Relaxed structures: Pb2CdSeTe2

Films of Pb2CdSeTe2 with (110) faces were cut to different thicknesses. Each has the bulk's composition, and bare surfaces. Indices refer to the conventional cell of the ordered crystal (C2/m). The in-plane lattice was held at the bulk's, and all atoms relaxed.

The (110) surface of Pb2CdSeTe2 (C2/m), 4.2 Å film, relaxed in HSE06:
12
Lattice="7.7035 -0.0162 0 -2.539 11.5428 0 0 0 15.8975" pbc="T T F"
Te 6.838 0.362 6.731
Pb 0.237 3.581 6.707
Se 1.141 6.393 6.82
Pb 2.597 8.908 6.867
Te 3.206 2.693 7.097
Cd 3.885 5.185 7.949
Cd -1.236 10.965 7.949
Te 4.564 7.678 8.8
Pb 5.172 1.462 9.03
Se 6.629 3.977 9.078
Pb -0.17 6.806 9.19
Te 0.932 10.009 9.167

The (110) surface of Pb2CdSeTe2 (C2/m), 4.2 Å film, relaxed in PBEsol:
12
Lattice="7.5354 0 0 -2.4596 11.3812 0 0 0 15.8975" pbc="T T F"
Te 6.651 0.389 6.726
Pb 0.159 3.523 6.715
Pb 2.599 8.855 6.822
Se 1.313 6.23 6.859
Te 3.041 2.578 7.19
Cd 3.811 5.123 7.949
Cd -1.187 10.813 7.949
Te 4.581 7.668 8.707
Se 6.309 4.016 9.038
Pb 5.022 1.391 9.075
Pb -0.073 6.723 9.183
Te 0.971 9.857 9.171

The (110) surface of Pb2CdSeTe2 (C2/m), 4.2 Å film, relaxed in r2SCAN:
12
Lattice="7.6962 -0.0165 0 -2.537 11.5589 0 0 0 15.8975" pbc="T T F"
Te 6.824 0.367 6.738
Pb 0.202 3.592 6.681
Pb 2.607 8.938 6.842
Se 1.22 6.368 6.868
Te 3.14 2.668 7.165
Cd 3.881 5.192 7.949
Cd -1.236 10.98 7.949
Te 4.622 7.716 8.733
Se 6.542 4.017 9.03
Pb 5.155 1.446 9.055
Pb -0.137 6.809 9.216
Te 0.938 10.017 9.16

The (110) surface of Pb2CdSeTe2 (C2/m), 12.5 Å film, relaxed in HSE06:
36
Lattice="7.7035 -0.0162 0 -2.539 11.5428 0 0 0 24.2022" pbc="T T F"
Te 7.019 0.271 6.422
Pb 2.644 9.097 6.432
Pb 0.294 3.532 6.615
Se 1.301 6.31 6.586
Te 3.044 2.7 7.677
Te 5.034 7.748 7.654
Cd 3.353 5.463 8.1
Cd -1.472 10.582 8.124
Pb 5.429 1.208 8.995
Te 1.142 9.905 8.972
Se 6.776 3.868 9.137
Pb 0.106 6.742 9.157
Pb 1.486 2.956 10.516
Pb 3.846 8.438 10.567
Se 2.525 5.784 10.736
Te -2.193 11.372 10.856
Te 4.241 2.007 12.056
Cd 5.188 4.607 12.101
Te -1.569 7.223 12.146
Cd 0.066 10.386 12.101
Te 2.326 9.4 13.346
Se 0.147 3.445 13.466
Pb 6.529 0.775 13.635
Pb 1.185 6.274 13.687
Pb 2.566 2.487 15.046
Se 3.6 5.346 15.065
Pb 4.947 8.006 15.207
Te -1.009 10.868 15.23
Cd -0.682 3.767 16.102
Cd 1.604 10.191 16.078
Te 5.341 1.466 16.548
Te -0.373 6.53 16.525
Se 1.371 2.92 17.616
Pb 2.377 5.697 17.587
Pb 0.028 0.133 17.77
Te 3.357 8.942 17.78

The (110) surface of Pb2CdSeTe2 (C2/m), 12.5 Å film, relaxed in PBEsol:
36
Lattice="7.5354 0 0 -2.4596 11.3812 0 0 0 24.2022" pbc="T T F"
Te 6.817 0.323 6.465
Pb 2.625 8.929 6.579
Se 1.328 6.213 6.685
Pb 0.123 3.53 6.771
Te 2.819 2.557 7.742
Te 5.044 7.588 7.705
Cd 3.393 5.305 8.159
Cd -1.273 10.822 8.176
Pb 5.265 1.187 9.112
Te 1.142 9.775 9.137
Se 6.434 3.931 9.318
Pb 0.16 6.658 9.273
Pb 3.857 8.35 10.523
Pb 1.353 2.924 10.621
Se 2.65 5.632 10.817
Te -2.223 11.255 10.86
Te 4.029 1.879 12.045
Cd 5.084 4.555 12.101
Cd 0.087 10.246 12.101
Te -1.397 7.232 12.157
Te 2.396 9.236 13.342
Se -0.017 3.479 13.385
Pb 1.28 6.187 13.581
Pb 6.311 0.76 13.679
Pb 2.472 2.452 14.929
Se 3.734 5.18 14.884
Pb 4.903 7.923 15.091
Te -0.969 10.717 15.065
Cd -0.76 3.805 16.043
Cd 1.446 9.67 16.026
Te 5.124 1.522 16.497
Te -0.186 6.553 16.461
Pb 2.51 5.581 17.431
Se 1.304 2.897 17.517
Pb 0.008 0.181 17.623
Te 3.351 8.788 17.737

The (110) surface of Pb2CdSeTe2 (C2/m), 12.5 Å film, relaxed in r2SCAN:
36
Lattice="7.6962 -0.0165 0 -2.537 11.5589 0 0 0 24.2022" pbc="T T F"
Te 7.021 0.274 6.424
Pb 2.668 9.133 6.445
Pb 0.246 3.592 6.64
Se 1.32 6.317 6.614
Te 3.001 2.693 7.66
Te 5.06 7.748 7.652
Cd 3.391 5.448 8.114
Cd -1.459 10.603 8.127
Pb 5.399 1.224 9.003
Te 1.152 9.926 8.998
Se 6.714 3.916 9.183
Pb 0.127 6.761 9.187
Pb 1.453 2.964 10.533
Pb 3.863 8.454 10.575
Se 2.573 5.77 10.761
Te -2.205 11.4 10.851
Te 4.203 1.99 12.043
Cd 5.182 4.613 12.101
Cd 0.066 10.401 12.101
Te -1.534 7.252 12.16
Se 0.096 3.473 13.441
Te 2.337 9.401 13.351
Pb 6.502 0.772 13.628
Pb 1.216 6.278 13.669
Pb 2.541 2.481 15.015
Se 3.651 5.31 15.019
Pb 4.966 8.002 15.199
Te -1.021 10.875 15.204
Cd -0.722 3.794 16.088
Cd 1.591 10.199 16.075
Te -0.332 6.549 16.543
Te 5.305 1.478 16.55
Se 1.349 2.926 17.588
Pb 2.423 5.65 17.562
Pb 0 0.11 17.758
Te 3.344 8.952 17.778
